Relaxed structures from a DFT study of Cr on B's site in BN (F-43m)

They can include metastable forms, forms that only their symmetry keeps from distorting, and reference structures, such as a clean host or a free molecule. Many lattices were held, and may come from another functional.

A supercell with the defect (31 B, 1 Cr and 32 N atoms, charge +1, net moment 2 μB), relaxed in r2SCAN:
64
Lattice="0 7.2267 0 -7.2267 0 0 0 0 7.2267" pbc="T T T"
B -3.613 0 0
Cr 0 0 0
B -5.38 1.847 0.003
B -3.613 3.613 0
B 0 3.613 0
B -1.847 5.38 0.003
N -2.713 0.904 0.904
N -4.5 2.727 0.906
N -0.904 2.712 0.904
N -6.323 4.514 0.904
N -2.727 4.5 0.906
N -4.514 6.323 0.904
N -6.207 1.019 1.019
N -1.019 6.207 1.019
B -5.38 0.003 1.847
B -7.224 1.847 1.847
B -3.609 1.813 1.813
B -5.414 3.618 1.813
B -1.813 3.609 1.813
B -3.618 5.414 1.813
B -0.003 5.38 1.847
B -1.847 7.224 1.847
N -4.5 0.906 2.727
N -0.904 0.904 2.713
N -6.321 2.727 2.727
N -2.711 2.71 2.711
N -4.516 4.516 2.711
N -0.906 4.5 2.727
N -6.323 6.323 2.713
N -2.727 6.321 2.727
B -3.613 0 3.614
B 0 0 3.614
B -5.414 1.813 3.618
B -1.813 1.813 3.609
B -3.613 3.613 3.614
B 0 3.613 3.614
B -5.414 5.414 3.609
B -1.813 5.414 3.618
N -6.323 0.904 4.514
N -2.727 0.906 4.5
N -4.516 2.71 4.516
N -0.906 2.727 4.5
N -6.321 4.5 4.5
N -2.711 4.516 4.516
N -4.5 6.321 4.5
N -0.904 6.323 4.514
B -1.847 0.003 5.38
B -3.618 1.813 5.414
B -0.003 1.847 5.38
B -5.414 3.609 5.414
B -1.813 3.618 5.414
B -7.224 5.38 5.38
B -3.609 5.414 5.414
B -5.38 7.224 5.38
N -1.019 1.019 6.208
N -6.207 6.207 6.208
N -4.514 0.904 6.323
N -6.323 2.712 6.323
N -2.727 2.727 6.321
N -4.5 4.5 6.321
N -0.904 4.514 6.323
N -2.713 6.323 6.323
B -1.847 1.847 7.224
B -5.38 5.38 7.224

A supercell with the defect (107 B, 1 Cr and 108 N atoms, charge +1, net moment 2 μB), relaxed in r2SCAN:
216
Lattice="0 10.84 0 -10.84 0 0 0 0 10.84" pbc="T T T"
B -7.217 0 0
B -3.623 0 0
B -5.42 1.81 0
B -8.987 1.853 0.002
B -7.212 3.628 0
B -3.628 3.628 0
B 0 3.623 0
B -9.03 5.42 0
B -5.42 5.42 0
B -1.81 5.42 0
B -7.212 7.212 0
B -3.628 7.212 0
B 0 7.217 0
B -5.42 9.03 0
B -1.853 8.987 0.002
N -6.322 0.904 0.905
N -2.716 0.904 0.905
N -8.105 2.735 0.907
N -4.52 2.713 0.905
N -0.904 2.715 0.904
N -9.936 4.518 0.905
N -6.318 4.522 0.904
N -2.713 4.519 0.905
N -8.127 6.32 0.905
N -4.522 6.318 0.904
N -0.905 6.322 0.905
N -9.936 8.124 0.905
N -6.321 8.127 0.905
N -2.734 8.106 0.907
N -8.125 9.936 0.904
N -4.518 9.935 0.905
N -9.818 1.022 1.023
N -1.021 9.819 1.021
B -5.42 0 1.81
B -7.211 1.814 1.814
B -3.622 1.813 1.813
B -9.026 3.629 1.814
B -5.419 3.618 1.81
B -1.813 3.622 1.813
B -7.222 5.421 1.81
B -3.617 5.419 1.81
B 0 5.42 1.81
B -9.027 7.218 1.813
B -5.421 7.223 1.81
B -1.814 7.211 1.814
B -7.218 9.027 1.813
B -3.629 9.026 1.814
B -8.987 0.002 1.853
B -10.838 1.853 1.853
B -0.002 8.987 1.853
B -1.853 10.838 1.853
N -8.105 0.907 2.735
N -4.52 0.905 2.713
N -0.905 0.904 2.716
N -9.933 2.735 2.735
N -6.319 2.714 2.714
N -2.712 2.712 2.712
N -8.126 4.521 2.714
N -4.517 4.517 2.712
N -0.905 4.519 2.713
N -9.935 6.32 2.713
N -6.323 6.323 2.712
N -2.714 6.319 2.714
N -8.128 8.128 2.712
N -4.521 8.126 2.714
N -0.907 8.106 2.734
N -9.936 9.935 2.716
N -6.321 9.935 2.713
N -2.734 9.933 2.734
B -7.212 0 3.628
B -3.628 0 3.628
B 0 0 3.623
B -9.026 1.814 3.629
B -5.419 1.81 3.617
B -1.813 1.813 3.622
B -7.223 3.617 3.617
B -3.616 3.616 3.616
B 0 3.628 3.628
B -9.03 5.421 3.617
B -5.42 5.42 3.615
B -1.81 5.419 3.617
B -7.224 7.224 3.616
B -3.617 7.223 3.617
B 0 7.212 3.628
B -9.027 9.027 3.622
B -5.421 9.03 3.617
B -1.814 9.026 3.629
N -9.935 0.905 4.518
N -6.318 0.904 4.522
N -2.713 0.905 4.52
N -8.126 2.714 4.521
N -4.517 2.712 4.517
N -0.905 2.713 4.52
N -9.936 4.522 4.522
N -6.322 4.518 4.518
N -2.712 4.517 4.517
N -8.128 6.323 4.517
N -4.518 6.322 4.518
N -0.904 6.318 4.522
N -9.935 8.127 4.52
N -6.323 8.128 4.517
N -2.714 8.126 4.521
N -8.127 9.935 4.52
N -4.522 9.936 4.522
N -0.905 9.935 4.518
B -9.03 0 5.42
B -5.42 0 5.42
B -1.81 0 5.42
B -7.222 1.81 5.421
B -3.617 1.81 5.419
B 0 1.81 5.42
B -9.03 3.618 5.421
B -5.42 3.615 5.42
B -1.81 3.618 5.419
B -7.225 5.42 5.42
B -3.615 5.42 5.42
B 0 5.42 5.42
B -9.03 7.223 5.419
B -5.42 7.225 5.42
B -1.81 7.223 5.421
B -7.222 9.03 5.419
B -3.617 9.03 5.421
B 0 9.03 5.42
N -8.127 0.905 6.321
N -4.522 0.904 6.318
N -0.905 0.904 6.322
N -9.935 2.713 6.321
N -6.323 2.712 6.323
N -2.714 2.714 6.319
N -8.128 4.517 6.323
N -4.518 4.518 6.322
N -0.904 4.522 6.318
N -9.936 6.318 6.318
N -6.322 6.322 6.322
N -2.712 6.323 6.323
N -8.126 8.126 6.319
N -4.517 8.128 6.323
N -0.905 8.127 6.321
N -9.936 9.935 6.322
N -6.318 9.936 6.318
N -2.713 9.935 6.321
B -7.212 0 7.212
B -3.628 0 7.212
B 0 0 7.217
B -9.027 1.813 7.218
B -5.421 1.81 7.222
B -1.814 1.814 7.211
B -7.224 3.616 7.224
B -3.617 3.617 7.223
B 0 3.628 7.212
B -9.03 5.419 7.222
B -5.42 5.42 7.225
B -1.81 5.421 7.222
B -7.223 7.223 7.223
B -3.616 7.224 7.224
B 0 7.212 7.212
B -9.026 9.026 7.211
B -5.419 9.03 7.222
B -1.813 9.027 7.218
N -9.936 0.904 8.125
N -6.321 0.905 8.127
N -2.735 0.907 8.105
N -8.128 2.712 8.128
N -4.521 2.714 8.126
N -0.907 2.735 8.105
N -9.935 4.519 8.127
N -6.323 4.517 8.128
N -2.714 4.521 8.126
N -8.126 6.319 8.126
N -4.517 6.323 8.128
N -0.905 6.32 8.127
N -9.933 8.105 8.105
N -6.319 8.126 8.126
N -2.712 8.128 8.128
N -8.105 9.933 8.105
N -4.52 9.935 8.127
N -0.904 9.936 8.125
B -5.42 0 9.03
B -1.853 0.002 8.987
B -7.218 1.813 9.027
B -3.629 1.814 9.026
B -0.002 1.853 8.987
B -9.027 3.622 9.027
B -5.421 3.618 9.03
B -1.814 3.629 9.026
B -7.222 5.419 9.03
B -3.617 5.421 9.03
B 0 5.42 9.03
B -9.026 7.211 9.026
B -5.419 7.223 9.03
B -1.813 7.218 9.027
B -10.838 8.987 8.987
B -7.211 9.026 9.026
B -3.622 9.027 9.027
B -8.987 10.838 8.987
N -1.023 1.022 9.818
N -9.818 9.817 9.818
N -8.125 0.904 9.936
N -4.518 0.905 9.935
N -9.936 2.715 9.936
N -6.321 2.713 9.935
N -2.735 2.735 9.933
N -8.127 4.519 9.935
N -4.522 4.522 9.936
N -0.905 4.518 9.936
N -9.935 6.322 9.935
N -6.318 6.318 9.936
N -2.713 6.32 9.935
N -8.105 8.105 9.933
N -4.52 8.127 9.935
N -0.905 8.124 9.936
N -6.322 9.935 9.936
N -2.716 9.935 9.936
Cr -10.838 0.002 10.838
B -1.853 1.853 10.838
B -8.987 8.987 10.838

A supercell with the defect (31 B, 1 Cr and 32 N atoms, charge +1, net moment 2 μB), relaxed in HSE06 with r2SCAN's correction to the forces for the k-mesh:
64
Lattice="0 7.1949 0 -7.1949 0 0 0 0 7.1949" pbc="T T T"
Cr 0.001 0.001 -0.001
B -5.354 1.841 0.001
B -1.839 5.356 0.002
N -2.701 0.899 0.901
N -4.481 2.714 0.903
N -0.901 2.7 0.901
N -6.296 4.493 0.901
N -2.716 4.478 0.903
N -4.495 6.294 0.901
N -6.182 1.013 1.014
N -1.016 6.179 1.016
B -5.354 0.003 1.839
B -7.192 1.841 1.839
B -3.593 1.806 1.804
B -5.389 3.602 1.804
B -1.804 3.594 1.804
B -3.601 5.391 1.804
B -0.002 5.356 1.839
B -1.839 7.193 1.839
N -4.481 0.901 2.716
N -0.901 0.899 2.701
N -6.294 2.714 2.716
N -2.7 2.698 2.7
N -4.497 4.495 2.7
N -0.903 4.478 2.716
N -6.296 6.294 2.701
N -2.716 6.292 2.716
B -7.194 0.001 3.596
B -3.597 0.001 3.597
B -5.389 1.806 3.6
B -1.804 1.806 3.593
B -7.194 3.598 3.597
B -3.596 3.598 3.596
B -5.389 5.391 3.593
B -1.804 5.391 3.601
N -6.296 0.899 4.495
N -2.716 0.901 4.481
N -4.497 2.698 4.497
N -0.903 2.714 4.481
N -6.294 4.479 4.481
N -2.7 4.495 4.497
N -4.481 6.292 4.481
N -0.901 6.294 4.495
B -1.839 0.003 5.354
B -3.6 1.806 5.389
B -0.001 1.841 5.354
B -5.389 3.595 5.389
B -1.804 3.602 5.389
B -7.192 5.356 5.354
B -3.593 5.391 5.389
B -5.354 7.194 5.354
N -1.014 1.013 6.182
N -6.182 6.181 6.182
N -4.495 0.899 6.296
N -6.296 2.7 6.296
N -2.716 2.714 6.294
N -4.481 4.479 6.294
N -0.901 4.493 6.296
N -2.701 6.294 6.296
B -3.596 0.001 7.194
B -1.839 1.841 7.192
B -7.194 3.598 7.194
B -3.597 3.598 7.194
B -5.354 5.356 7.192

A supercell with the defect (31 B, 1 Cr and 32 N atoms, charge +1, net moment 2 μB), relaxed in PBEsol with r2SCAN's correction to the forces for the k-mesh:
64
Lattice="0 7.2134 0 -7.2134 0 0 0 0 7.2134" pbc="T T T"
B -5.369 1.844 -0.001
B -1.842 5.371 -0.001
N -2.709 0.901 0.903
N -4.493 2.721 0.906
N -0.903 2.707 0.903
N -6.312 4.505 0.903
N -2.723 4.49 0.906
N -4.507 6.31 0.903
N -6.197 1.016 1.018
N -1.018 6.195 1.018
B -5.37 0.001 1.842
B -1.842 0.001 1.842
B -7.212 1.844 1.842
B -3.602 1.81 1.808
B -5.403 3.611 1.808
B -1.808 3.604 1.808
B -3.609 5.405 1.808
B 0.001 5.371 1.842
N -4.492 0.904 2.723
N -0.903 0.901 2.709
N -6.31 2.721 2.723
N -2.707 2.705 2.707
N -4.509 4.507 2.707
N -0.906 4.49 2.723
N -6.312 6.31 2.709
N -2.723 6.308 2.723
B -7.212 0.001 3.606
B -3.606 0.001 3.606
B -5.403 1.811 3.609
B -1.808 1.81 3.602
B -7.212 3.608 3.606
B -3.606 3.608 3.606
B -5.403 5.405 3.602
B -1.808 5.405 3.609
N -6.312 0.901 4.507
N -2.723 0.904 4.492
N -4.509 2.705 4.509
N -0.906 2.721 4.493
N -6.31 4.49 4.492
N -2.707 4.507 4.509
N -4.493 6.308 4.493
N -0.903 6.31 4.507
B -5.369 0.001 5.369
B -1.842 0.001 5.37
B -3.609 1.811 5.403
B 0.001 1.844 5.369
B -5.403 3.604 5.403
B -1.808 3.611 5.403
B -7.212 5.372 5.37
B -3.602 5.405 5.403
N -1.018 1.016 6.197
N -6.197 6.195 6.197
N -4.507 0.901 6.312
N -6.312 2.707 6.312
N -2.723 2.721 6.31
N -4.492 4.49 6.31
N -0.903 4.505 6.312
N -2.709 6.31 6.312
Cr -7.213 0.001 7.212
B -3.606 0.001 7.212
B -1.842 1.844 7.212
B -7.212 3.608 7.212
B -3.606 3.608 7.212
B -5.37 5.372 7.212
